Computed properties of LiPbSi (P63/mmc)

This crystal was modelled from LiPbGe (P63mc; itself made from LiGaGe by substitution) by replacing Ge by Si.

How was it computed?
Structure relaxed by PBEsol in our DFT code. Relaxed separately: the machine-learned potential MACE-MPA-0 and r2SCAN (our DFT code).

Computing times, on virtual CPUs of a shared Intel Xeon (Granite Rapids) server
Method | k-points | One run
PBEsol (our DFT code) | 9×9×6 | 30 s on 1 CPU
r2SCAN (our DFT code) | 9×9×6 | 20 s on 1 CPU
MACE-MPA-0 | n/a | under 1 s on 1 CPU
One run is the wall time to compute the 6-atom cell from scratch, at fixed geometry with those k-points, plus any analysis of its bands, orbitals and charges, which differs between methods.

A machine-learned potential finds that this structure, once disturbed, distorts and gains at least 110 meV per atom. The density of states is a broadened average over interpolated bands, and can be 20% or more from the value at the Fermi level itself. PBEsol: This metal's shear constants change too much with the k-mesh or smearing to give.

Where are the atoms?
The crystal is hexagonal (P63/mmc). Its primitive cell in fractional coordinates:
a, b, c = 4.93, 4.93, 5.891 Å; α, β, γ = 90°, 90°, 120°
Li 0 0 0.75
Li 0 0 0.25
Si 0.3333 0.6667 0.5
Si 0.6667 0.3333 0
Pb 0.6667 0.3333 0.5
Pb 0.3333 0.6667 0

What does the calculation predict?
Property | Method and value
Formation energy (eV/atom) | PBEsol gives 0.091, MACE-MPA-0 gives 0.143, r2SCAN gives 0.134
Volume per atom (Å³) | PBEsol gives 20.67, MACE-MPA-0 gives 21.70, r2SCAN gives 21.17
Density of states at E_F (states/eV per atom) | PBEsol gives 0.38, r2SCAN gives 0.36
Highest phonon at Γ (cm⁻¹) | PBEsol gives 314, MACE-MPA-0 gives 264, r2SCAN gives 307

It has no band gap in PBEsol, and the states at the Fermi level are mainly Si p and Pb p. With 11×11×8 k-points in place of 9×9×6, PBEsol gives a density of states at E_F of 0.34 states/eV per atom.

What is known of its stability?
At 0 K, PBEsol in the program VASP finds no imaginary vibration at the zone centre, though MACE-MPA-0 finds it unstable against strain. In PBEsol it is unstable against its elements.